Relaxed structures: Cs2NaVF6

In Cs2NaVF6, one V atom in 4 (site 1 of 2) was replaced by Cr or Pb. All runs used one cell of 40 atoms, in which the atoms and the lattice relaxed.

Cs2NaVF6 (R-3m), spin-polarized, relaxed in r2SCAN:
{"group": "R-3m", "cell": {"a": 6.261, "c": 30.307}, "sites": [["Cs", "6c", 0, 0, 0.1274], ["Cs", "6c", 0, 0, 0.2825], ["F", "18h", 0.0354, 0.5177, 0.7029], ["F", "18h", 0.0465, 0.5232, 0.1283], ["Na", "6c", 0, 0, 0.4035], ["V", "3a", 0, 0, 0], ["V", "3b", 0, 0, 0.5]]}

Cs2NaVF6 (R-3m), spin-polarized, relaxed in r2SCAN+rVV10:
{"group": "R-3m", "cell": {"a": 6.205, "c": 30.058}, "sites": [["Cs", "6c", 0, 0, 0.1273], ["Cs", "6c", 0, 0, 0.2827], ["F", "18h", 0.0336, 0.5168, 0.7031], ["F", "18h", 0.0439, 0.522, 0.1281], ["Na", "6c", 0, 0, 0.4036], ["V", "3a", 0, 0, 0], ["V", "3b", 0, 0, 0.5]]}

Cr substituting for V (site 1 of 2) in Cs2NaVF6 (R-3m), 1 in 4, spin-polarized, relaxed in r2SCAN:
{"group": "R-3m", "cell": {"a": 6.252, "c": 60.559}, "sites": [["Cr", "3a", 0, 0, 0], ["Cs", "6c", 0, 0, 0.0637], ["Cs", "6c", 0, 0, 0.1412], ["Cs", "6c", 0, 0, 0.3587], ["Cs", "6c", 0, 0, 0.4362], ["F", "18h", 0.0351, 0.5175, 0.1485], ["F", "18h", 0.04, 0.52, 0.6486], ["F", "18h", 0.0462, 0.5231, 0.4357], ["F", "18h", 0.0463, 0.5231, 0.9361], ["Na", "6c", 0, 0, 0.2019], ["Na", "6c", 0, 0, 0.2986], ["V", "3b", 0, 0, 0.5], ["V", "6c", 0, 0, 0.2502]]}

Cr substituting for V (site 1 of 2) in Cs2NaVF6 (R-3m), 1 in 4, spin-polarized, relaxed in PBEsol:
{"group": "R-3m", "cell": {"a": 6.217, "c": 60.611}, "sites": [["Cr", "3a", 0, 0, 0], ["Cs", "6c", 0, 0, 0.0636], ["Cs", "6c", 0, 0, 0.1412], ["Cs", "6c", 0, 0, 0.3587], ["Cs", "6c", 0, 0, 0.436], ["F", "18h", 0.0358, 0.5179, 0.1485], ["F", "18h", 0.04, 0.52, 0.6487], ["F", "18h", 0.0446, 0.5223, 0.4356], ["F", "18h", 0.0447, 0.5223, 0.936], ["Na", "6c", 0, 0, 0.202], ["Na", "6c", 0, 0, 0.2985], ["V", "3b", 0, 0, 0.5], ["V", "6c", 0, 0, 0.2502]]}

Cr substituting for V (site 1 of 2) in Cs2NaVF6 (R-3m), 1 in 4, spin-polarized, relaxed in r2SCAN+rVV10:
{"group": "R-3m", "cell": {"a": 6.197, "c": 60.063}, "sites": [["Cr", "3a", 0, 0, 0], ["Cs", "6c", 0, 0, 0.0636], ["Cs", "6c", 0, 0, 0.1413], ["Cs", "6c", 0, 0, 0.3586], ["Cs", "6c", 0, 0, 0.4363], ["F", "18h", 0.0334, 0.5167, 0.1484], ["F", "18h", 0.0383, 0.5192, 0.6485], ["F", "18h", 0.0437, 0.5219, 0.4358], ["F", "18h", 0.0438, 0.5219, 0.9362], ["Na", "6c", 0, 0, 0.2019], ["Na", "6c", 0, 0, 0.2985], ["V", "3b", 0, 0, 0.5], ["V", "6c", 0, 0, 0.2502]]}

Pb substituting for V (site 1 of 2) in Cs2NaVF6 (R-3m), 1 in 4, spin-polarized, relaxed in r2SCAN:
{"group": "R-3m", "cell": {"a": 6.386, "c": 63.22}, "sites": [["Cs", "6c", 0, 0, 0.062], ["Cs", "6c", 0, 0, 0.1412], ["Cs", "6c", 0, 0, 0.3524], ["Cs", "6c", 0, 0, 0.4385], ["F", "18h", 0.0018, 0.5009, 0.3576], ["F", "18h", 0.0408, 0.5204, 0.1495], ["F", "18h", 0.0557, 0.5279, 0.4399], ["F", "18h", 0.056, 0.528, 0.9287], ["Na", "6c", 0, 0, 0.1986], ["Na", "6c", 0, 0, 0.2918], ["Pb", "3a", 0, 0, 0], ["V", "3b", 0, 0, 0.5], ["V", "6c", 0, 0, 0.2449]]}

Pb substituting for V (site 1 of 2) in Cs2NaVF6 (R-3m), 1 in 4, spin-polarized, relaxed in PBEsol:
{"group": "R-3m", "cell": {"a": 6.364, "c": 63.467}, "sites": [["Cs", "6c", 0, 0, 0.0613], ["Cs", "6c", 0, 0, 0.1406], ["Cs", "6c", 0, 0, 0.3511], ["Cs", "6c", 0, 0, 0.4382], ["F", "18h", 0.0023, 0.5011, 0.3573], ["F", "18h", 0.0426, 0.5213, 0.1497], ["F", "18h", 0.0544, 0.5272, 0.4402], ["F", "18h", 0.055, 0.5275, 0.9283], ["Na", "6c", 0, 0, 0.1985], ["Na", "6c", 0, 0, 0.2915], ["Pb", "3a", 0, 0, 0], ["V", "3b", 0, 0, 0.5], ["V", "6c", 0, 0, 0.2445]]}

Pb substituting for V (site 1 of 2) in Cs2NaVF6 (R-3m), 1 in 4, spin-polarized, relaxed in r2SCAN+rVV10:
{"group": "R-3m", "cell": {"a": 6.32, "c": 62.693}, "sites": [["Cs", "6c", 0, 0, 0.0624], ["Cs", "6c", 0, 0, 0.1415], ["Cs", "6c", 0, 0, 0.353], ["Cs", "6c", 0, 0, 0.4386], ["F", "18h", 0.0014, 0.5007, 0.3578], ["F", "18h", 0.0384, 0.5192, 0.1494], ["F", "18h", 0.0528, 0.5264, 0.4399], ["F", "18h", 0.0529, 0.5265, 0.9289], ["Na", "6c", 0, 0, 0.1988], ["Na", "6c", 0, 0, 0.2916], ["Pb", "3a", 0, 0, 0], ["V", "3b", 0, 0, 0.5], ["V", "6c", 0, 0, 0.245]]}
